In5N2P2Sb (R3m)

This crystal was derived from Ga5N2P2Sb (R3m; itself made from GaP by substitution) by replacing Ga by In.

r2SCAN: meta-GGA DFT (VASP), gave the structure
PBEsol: plane-wave DFT (VASP), relaxed for itself
SevenNet-0: machine-learned potential, relaxed for itself

Computing times, on virtual CPUs of a shared Intel Xeon server
Method | k-points | One run
r2SCAN (VASP) | 7×7×7 | 4.6 min on 4 CPUs
PBEsol (VASP) | 7×7×7 | 4 min on 2 CPUs
mBEEF (VASP) | 7×7×7 | 8.4 min on 2 CPUs
HSE06 (VASP) | 8×8×8 | 4.6 h on 16 CPUs
SevenNet-0 | n/a | under 1 s on 1 CPU
One run is the wall time to compute the 10-atom cell from scratch, at fixed geometry with those k-points, plus any analysis of its bands, orbitals and charges, which differs between methods. HSE06 (VASP) takes its exact exchange from every second k-point along each axis.

The formation energy's elemental references include orthorhombic P.

The crystal is trigonal (R3m). Its primitive cell in POSCAR format:
In5N2P2Sb
1.0
-1.9844 3.437 0
1.9844 3.437 0
-1.9844 -1.1457 -16.8346
N P In Sb
2 2 5 1
Direct
0.8471 0.3059 0.4588
0.6531 0.6938 0.0407
0.0481 0.9038 0.8557
0.451 0.0981 0.6471
0.9976 0.0048 0.0071
0.4008 0.1985 0.7977
0.8038 0.3925 0.5887
0.1903 0.6194 0.4291
0.6107 0.7785 0.1678
0.2476 0.5048 0.2572

Method | Formation energy (eV/atom) | Volume per atom (Å³)
r2SCAN | 0.003 | 22.96
PBEsol | 0.114 | 22.63
SevenNet-0 | 0.133 | 23.33

It has no band gap in r2SCAN.

At 0 K, SevenNet-0 finds it unstable, with imaginary vibration in a supercell of 40 atoms (down to 33i cm⁻¹).